Relaxed structures: C2N2S2Se

Hydrostatic pressure was applied to C2N2S2Se. The atoms and the lattice relaxed at each pressure.

C2N2S2Se (Pnma), relaxed in r2SCAN+D4:
{"group": "Pnma", "cell": {"a": 9.67, "b": 12.949, "c": 4.339}, "sites": [["C", "8d", 0.1975, 0.1082, 0.5013], ["N", "8d", 0.2033, 0.6009, 0.1511], ["S", "8d", 0.0569, 0.117, 0.2776], ["Se", "4c", 0.0463, 0.75, 0.4888]]}

C2N2S2Se (Pnma), relaxed in HSE06+D3(BJ):
{"group": "Pnma", "cell": {"a": 9.636, "b": 12.85, "c": 4.329}, "sites": [["C", "8d", 0.1969, 0.109, 0.5019], ["N", "8d", 0.2042, 0.602, 0.1515], ["S", "8d", 0.0557, 0.1175, 0.2773], ["Se", "4c", 0.0474, 0.75, 0.4882]]}

C2N2S2Se (Pnma), at 0.5 GPa, relaxed in r2SCAN+D3(BJ):
{"group": "Pnma", "cell": {"a": 9.571, "b": 12.766, "c": 4.249}, "sites": [["C", "8d", 0.1948, 0.1076, 0.4998], ["N", "8d", 0.2056, 0.6006, 0.155], ["S", "8d", 0.0534, 0.1157, 0.2697], ["Se", "4c", 0.0518, 0.75, 0.4907]]}

C2N2S2Se (Pnma), at 0.5 GPa, relaxed in rVV10:
{"group": "Pnma", "cell": {"a": 9.594, "b": 12.758, "c": 4.249}, "sites": [["C", "8d", 0.1953, 0.1074, 0.4998], ["N", "8d", 0.2045, 0.6023, 0.1575], ["S", "8d", 0.0532, 0.1136, 0.2677], ["Se", "4c", 0.0554, 0.75, 0.4838]]}

C2N2S2Se (Pnma), at 0.5 GPa, relaxed in r2SCAN+D4:
{"group": "Pnma", "cell": {"a": 9.587, "b": 12.798, "c": 4.268}, "sites": [["C", "8d", 0.1952, 0.1077, 0.4998], ["N", "8d", 0.2052, 0.6006, 0.154], ["S", "8d", 0.054, 0.1159, 0.271], ["Se", "4c", 0.0508, 0.75, 0.4907]]}

C2N2S2Se (Pnma), at 0.5 GPa, relaxed in HSE06+D3(BJ):
{"group": "Pnma", "cell": {"a": 9.554, "b": 12.693, "c": 4.258}, "sites": [["C", "8d", 0.1943, 0.1082, 0.5002], ["N", "8d", 0.2065, 0.6017, 0.1542], ["S", "8d", 0.0525, 0.1162, 0.2702], ["Se", "4c", 0.052, 0.75, 0.4906]]}

C2N2S2Se (Pnma), at 1 GPa, relaxed in r2SCAN+D3(BJ):
{"group": "Pnma", "cell": {"a": 9.503, "b": 12.645, "c": 4.199}, "sites": [["C", "8d", 0.1928, 0.1072, 0.4987], ["N", "8d", 0.2073, 0.6004, 0.1574], ["S", "8d", 0.051, 0.1149, 0.2647], ["Se", "4c", 0.0556, 0.75, 0.4917]]}

C2N2S2Se (Pnma), at 1 GPa, relaxed in rVV10:
{"group": "Pnma", "cell": {"a": 9.528, "b": 12.65, "c": 4.206}, "sites": [["C", "8d", 0.1934, 0.1071, 0.4987], ["N", "8d", 0.2063, 0.6021, 0.16], ["S", "8d", 0.0511, 0.1129, 0.2626], ["Se", "4c", 0.0587, 0.75, 0.4852]]}

C2N2S2Se (Pnma), at 1 GPa, relaxed in r2SCAN+D4:
{"group": "Pnma", "cell": {"a": 9.523, "b": 12.678, "c": 4.214}, "sites": [["C", "8d", 0.1935, 0.1073, 0.4986], ["N", "8d", 0.2066, 0.6004, 0.1562], ["S", "8d", 0.0519, 0.1151, 0.2659], ["Se", "4c", 0.0542, 0.75, 0.4918]]}

C2N2S2Se (Pnma), at 1 GPa, relaxed in HSE06+D3(BJ):
{"group": "Pnma", "cell": {"a": 9.494, "b": 12.577, "c": 4.197}, "sites": [["C", "8d", 0.1932, 0.1078, 0.4991], ["N", "8d", 0.2072, 0.6014, 0.1561], ["S", "8d", 0.0509, 0.1153, 0.2653], ["Se", "4c", 0.0547, 0.75, 0.4913]]}

C2N2S2Se (Pnma), at 1.5 GPa, relaxed in r2SCAN+D3(BJ):
{"group": "Pnma", "cell": {"a": 9.44, "b": 12.546, "c": 4.159}, "sites": [["C", "8d", 0.191, 0.1069, 0.4981], ["N", "8d", 0.2089, 0.6002, 0.1596], ["S", "8d", 0.0487, 0.1142, 0.2609], ["Se", "4c", 0.059, 0.75, 0.4921]]}

C2N2S2Se (Pnma), at 1.5 GPa, relaxed in rVV10:
{"group": "Pnma", "cell": {"a": 9.465, "b": 12.556, "c": 4.175}, "sites": [["C", "8d", 0.1917, 0.1067, 0.498], ["N", "8d", 0.208, 0.6019, 0.1624], ["S", "8d", 0.0491, 0.1124, 0.2585], ["Se", "4c", 0.062, 0.75, 0.4862]]}

C2N2S2Se (Pnma), at 1.5 GPa, relaxed in r2SCAN+D4:
{"group": "Pnma", "cell": {"a": 9.465, "b": 12.579, "c": 4.17}, "sites": [["C", "8d", 0.1921, 0.107, 0.4979], ["N", "8d", 0.2078, 0.6003, 0.1582], ["S", "8d", 0.05, 0.1144, 0.2619], ["Se", "4c", 0.057, 0.75, 0.4922]]}

C2N2S2Se (Pnma), at 1.5 GPa, relaxed in HSE06+D3(BJ):
{"group": "Pnma", "cell": {"a": 9.435, "b": 12.475, "c": 4.152}, "sites": [["C", "8d", 0.1917, 0.1074, 0.4981], ["N", "8d", 0.2084, 0.6012, 0.1581], ["S", "8d", 0.049, 0.1146, 0.2609], ["Se", "4c", 0.0576, 0.75, 0.4922]]}
